Relaxed structures: PtPdSe4

One point defect at a time was put into PtPdSe4: Pd vacancy; Pd-on-Pt antisite. The perfect cell has 24 atoms. Its lattice was held, and the atoms relaxed.

A neutral Pd vacancy in PtPdSe4 (P21/c), 24-atom cell, relaxed in PBEsol (VASP):
23
Lattice="-5.7313 5.8628 0.0327 -5.7313 -5.8628 0.0327 5.6834 0 7.775" pbc="T T T"
Pt -2.866 -2.931 0.016
Pd -5.731 0 0.033
Pd 0 0 0
Pt -2.866 2.931 0.016
Se -6.389 -2.226 0.787
Se -7.949 0.693 0.789
Se -2.228 0.714 0.755
Se -6.358 3.614 0.779
Se -3.499 -2.152 2.94
Se 0.666 0.709 3.086
Se -5.158 0.654 3.295
Se -3.459 3.564 3.384
Pd -0.024 -2.931 3.904
Pt -2.89 0 3.92
Pt 2.842 0 3.888
Se -2.32 -3.564 4.456
Se -0.621 -0.654 4.545
Se -6.445 -0.709 4.754
Se -2.28 2.152 4.9
Se 0.579 -3.614 7.062
Se -3.551 -0.714 7.086
Se 2.17 -0.693 7.051
Se 0.61 2.226 7.053

A neutral Pd-on-Pt antisite in PtPdSe4 (P21/c), 24-atom cell, relaxed in PBEsol (VASP):
24
Lattice="-5.7313 5.8628 0.0327 -5.7313 -5.8628 0.0327 5.6834 0 7.775" pbc="T T T"
Pt -2.866 -2.931 0.016
Pd -5.731 0 0.033
Pd 0 0 0
Pt -2.866 2.931 0.016
Se -2.225 0.704 0.739
Se -6.38 -2.229 0.77
Se -7.947 0.713 0.799
Se -6.381 3.635 0.771
Se -3.53 -2.227 3.197
Se -5.113 0.695 3.214
Se 0.624 0.709 3.152
Se -3.542 3.637 3.181
Pd -0.024 -2.931 3.904
Pt -2.89 0 3.92
Pd 2.842 0 3.888
Pd -0.024 2.931 3.904
Se -0.666 -0.695 4.626
Se -2.249 2.227 4.644
Se -2.237 -3.637 4.659
Se -6.403 -0.709 4.689
Se 2.168 -0.713 7.041
Se 0.602 -3.635 7.069
Se -3.554 -0.704 7.101
Se 0.601 2.229 7.07
